Relaxed structures: Zn3STe2

In Zn3STe2, one S atom in 8 was replaced by P or Se. All runs used one cell of 48 atoms, in which the atoms and the lattice relaxed.

P substituting for S in Zn3STe2 (P63mc), 1 in 8, relaxed in r2SCAN:
{"group": "P3m1", "cell": {"a": 8.273, "c": 20.611}, "sites": [["P", "1a", 0, 0, 0.1248], ["S", "1c", "2/3", "1/3", 0.6255], ["S", "3d", 0.0004, 0.5002, 0.1257], ["S", "3d", 0.1666, 0.3332, 0.6255], ["Te", "1a", 0, 0, 0.462], ["Te", "1a", 0, 0, 0.7854], ["Te", "1c", "2/3", "1/3", 0.2852], ["Te", "1c", "2/3", "1/3", 0.9622], ["Te", "3d", 0.1668, 0.3336, 0.9605], ["Te", "3d", 0.1676, 0.3351, 0.2858], ["Te", "3d", 0.5001, 0.0002, 0.4628], ["Te", "3d", 0.5004, 0.0008, 0.7848], ["Zn", "1a", 0, 0, 0.0143], ["Zn", "1a", 0, 0, 0.3334], ["Zn", "1a", 0, 0, 0.6568], ["Zn", "1c", "2/3", "1/3", 0.1536], ["Zn", "1c", "2/3", "1/3", 0.5125], ["Zn", "1c", "2/3", "1/3", 0.8351], ["Zn", "3d", 0.0001, 0.5001, 0.3348], ["Zn", "3d", 0.0015, 0.5008, 0.0136], ["Zn", "3d", 0.1591, 0.3182, 0.1535], ["Zn", "3d", 0.1663, 0.3326, 0.5124], ["Zn", "3d", 0.1675, 0.3349, 0.8341], ["Zn", "3d", 0.5001, 0.0002, 0.6562]]}

P substituting for S in Zn3STe2 (P63mc), 1 in 8, relaxed in PBEsol:
{"group": "P3m1", "cell": {"a": 8.204, "c": 20.465}, "sites": [["P", "1a", 0, 0, 0.1252], ["S", "1c", "2/3", "1/3", 0.6258], ["S", "3d", 0.0009, 0.5004, 0.1262], ["S", "3d", 0.1666, 0.3331, 0.6258], ["Te", "1a", 0, 0, 0.4616], ["Te", "1a", 0, 0, 0.7854], ["Te", "1c", "2/3", "1/3", 0.2849], ["Te", "1c", "2/3", "1/3", 0.9623], ["Te", "3d", 0.1667, 0.3334, 0.9605], ["Te", "3d", 0.1676, 0.3353, 0.2853], ["Te", "3d", 0.5001, 0.0001, 0.4626], ["Te", "3d", 0.5005, 0.001, 0.7846], ["Zn", "1a", 0, 0, 0.0143], ["Zn", "1a", 0, 0, 0.3332], ["Zn", "1a", 0, 0, 0.6567], ["Zn", "1c", "2/3", "1/3", 0.1536], ["Zn", "1c", "2/3", "1/3", 0.5127], ["Zn", "1c", "2/3", "1/3", 0.8353], ["Zn", "3d", 0.0002, 0.5001, 0.3349], ["Zn", "3d", 0.0017, 0.5009, 0.0138], ["Zn", "3d", 0.1599, 0.3198, 0.1533], ["Zn", "3d", 0.1662, 0.3324, 0.5125], ["Zn", "3d", 0.1676, 0.3351, 0.8342], ["Zn", "3d", 0.5001, 0.0002, 0.656]]}

Se substituting for S in Zn3STe2 (P63mc), 1 in 8, relaxed in r2SCAN:
{"group": "P3m1", "cell": {"a": 8.33, "c": 20.493}, "sites": [["S", "1c", "2/3", "1/3", 0.6255], ["S", "3d", 0.0007, 0.5004, 0.1254], ["S", "3d", 0.1666, 0.3331, 0.6255], ["Se", "1a", 0, 0, 0.1255], ["Te", "1a", 0, 0, 0.4621], ["Te", "1a", 0, 0, 0.7857], ["Te", "1c", "2/3", "1/3", 0.2864], ["Te", "1c", "2/3", "1/3", 0.9627], ["Te", "3d", 0.1674, 0.3348, 0.2868], ["Te", "3d", 0.1678, 0.3356, 0.9611], ["Te", "3d", 0.5, 0.0001, 0.4631], ["Te", "3d", 0.5004, 0.0007, 0.7852], ["Zn", "1a", 0, 0, 0.0065], ["Zn", "1a", 0, 0, 0.3333], ["Zn", "1a", 0, 0, 0.6564], ["Zn", "1c", "2/3", "1/3", 0.1572], ["Zn", "1c", "2/3", "1/3", 0.5117], ["Zn", "1c", "2/3", "1/3", 0.8339], ["Zn", "3d", 0.0004, 0.5002, 0.0113], ["Zn", "3d", 0.1663, 0.3326, 0.5116], ["Zn", "3d", 0.1672, 0.3344, 0.8328], ["Zn", "3d", 0.1715, 0.343, 0.1574], ["Zn", "3d", 0.5001, 0.0001, 0.3349], ["Zn", "3d", 0.5001, 0.0002, 0.656]]}

Se substituting for S in Zn3STe2 (P63mc), 1 in 8, relaxed in PBEsol:
{"group": "P3m1", "cell": {"a": 8.266, "c": 20.346}, "sites": [["S", "1c", "2/3", "1/3", 0.6258], ["S", "3d", 0.0005, 0.5002, 0.1257], ["S", "3d", 0.1665, 0.3331, 0.6257], ["Se", "1a", 0, 0, 0.1257], ["Te", "1a", 0, 0, 0.462], ["Te", "1a", 0, 0, 0.7857], ["Te", "1c", "2/3", "1/3", 0.2863], ["Te", "1c", "2/3", "1/3", 0.9626], ["Te", "3d", 0.1675, 0.3349, 0.2866], ["Te", "3d", 0.1679, 0.3358, 0.961], ["Te", "3d", 0.5, 0.0001, 0.4631], ["Te", "3d", 0.5004, 0.0008, 0.785], ["Zn", "1a", 0, 0, 0.0065], ["Zn", "1a", 0, 0, 0.3333], ["Zn", "1a", 0, 0, 0.6562], ["Zn", "1c", "2/3", "1/3", 0.157], ["Zn", "1c", "2/3", "1/3", 0.5119], ["Zn", "1c", "2/3", "1/3", 0.834], ["Zn", "3d", 0.0003, 0.5002, 0.0114], ["Zn", "3d", 0.1662, 0.3325, 0.5117], ["Zn", "3d", 0.1673, 0.3346, 0.8329], ["Zn", "3d", 0.1717, 0.3433, 0.1572], ["Zn", "3d", 0.5001, 0.0001, 0.335], ["Zn", "3d", 0.5001, 0.0002, 0.6557]]}
